Relaxed structures: Ca5RhPd4

Films of Ca5RhPd4 with (110) faces were cut to different thicknesses. Each has the bulk's composition, and bare surfaces. The in-plane lattice was held at the bulk's, and all atoms relaxed.

The (110) surface of Ca5RhPd4 (P4/mmm), 5.0 Å film, relaxed in r2SCAN:
20
Lattice="16.7516 0 0 0 5.0076 0 0 0 15.4789" pbc="T T F"
Ca 0 2.504 6.232
Ca 6.713 2.504 6.2
Ca 10.038 2.504 6.2
Ca 3.373 2.504 6.423
Ca 13.379 2.504 6.423
Pd 1.555 0 6.865
Pd 5.185 0 6.882
Pd 11.567 0 6.882
Pd 15.196 0 6.865
Rh 8.376 0 7.182
Rh 8.376 2.504 8.297
Pd 1.555 2.504 8.614
Pd 5.185 2.504 8.597
Pd 11.567 2.504 8.597
Pd 15.196 2.504 8.614
Ca 3.373 0 9.056
Ca 13.379 0 9.056
Ca 0 0 9.246
Ca 6.713 0 9.279
Ca 10.038 0 9.279

The (110) surface of Ca5RhPd4 (P4/mmm), 5.0 Å film, relaxed in PBEsol:
20
Lattice="16.5686 0 0 0 4.9576 0 0 0 15.4789" pbc="T T F"
Ca 0 2.479 6.191
Ca 6.652 2.479 6.16
Ca 9.916 2.479 6.16
Ca 3.35 2.479 6.445
Ca 13.219 2.479 6.445
Pd 1.509 0 6.906
Pd 5.198 0 6.916
Pd 11.37 0 6.916
Pd 15.06 0 6.906
Rh 8.284 0 7.197
Rh 8.284 2.479 8.282
Pd 1.509 2.479 8.572
Pd 5.198 2.479 8.563
Pd 11.37 2.479 8.563
Pd 15.06 2.479 8.572
Ca 3.35 0 9.034
Ca 13.219 0 9.034
Ca 0 0 9.288
Ca 6.652 0 9.319
Ca 9.916 0 9.319

The (110) surface of Ca5RhPd4 (P4/mmm), 7.4 Å film, relaxed in r2SCAN:
30
Lattice="16.7516 0 0 0 5.0076 0 0 0 17.9578" pbc="T T F"
Ca 0 2.504 6.439
Ca 3.405 2.504 6.409
Ca 13.346 2.504 6.409
Ca 6.782 2.504 6.479
Ca 9.969 2.504 6.479
Pd 1.71 0 6.646
Pd 5.108 0 6.612
Pd 11.644 0 6.612
Pd 15.042 0 6.646
Rh 8.376 0 6.683
Ca 0 0 8.979
Ca 3.411 0 8.979
Ca 6.767 0 8.979
Ca 9.985 0 8.979
Ca 13.341 0 8.979
Pd 1.722 2.504 8.979
Pd 5.036 2.504 8.979
Rh 8.376 2.504 8.979
Pd 11.716 2.504 8.979
Pd 15.029 2.504 8.979
Pd 1.71 0 11.312
Pd 5.108 0 11.346
Rh 8.376 0 11.275
Pd 11.644 0 11.346
Pd 15.042 0 11.312
Ca 0 2.504 11.519
Ca 3.405 2.504 11.549
Ca 6.782 2.504 11.479
Ca 9.969 2.504 11.479
Ca 13.346 2.504 11.549

The (110) surface of Ca5RhPd4 (P4/mmm), 7.4 Å film, relaxed in PBEsol:
30
Lattice="16.5686 0 0 0 4.9576 0 0 0 17.9578" pbc="T T F"
Ca 3.365 2.479 6.428
Ca 13.204 2.479 6.428
Ca 0 2.479 6.455
Ca 6.704 2.479 6.495
Ca 9.864 2.479 6.495
Pd 5.039 0 6.643
Pd 11.529 0 6.643
Pd 1.686 0 6.67
Rh 8.284 0 6.724
Pd 14.882 0 6.67
Ca 0 0 8.979
Ca 3.367 0 8.979
Ca 6.684 0 8.979
Ca 9.885 0 8.979
Ca 13.202 0 8.979
Pd 1.698 2.479 8.979
Pd 4.977 2.479 8.979
Rh 8.284 2.479 8.979
Pd 11.592 2.479 8.979
Pd 14.87 2.479 8.979
Rh 8.284 0 11.234
Pd 1.686 0 11.288
Pd 5.039 0 11.315
Pd 11.529 0 11.315
Pd 14.882 0 11.288
Ca 0 2.479 11.503
Ca 3.365 2.479 11.53
Ca 6.704 2.479 11.463
Ca 9.864 2.479 11.463
Ca 13.204 2.479 11.53
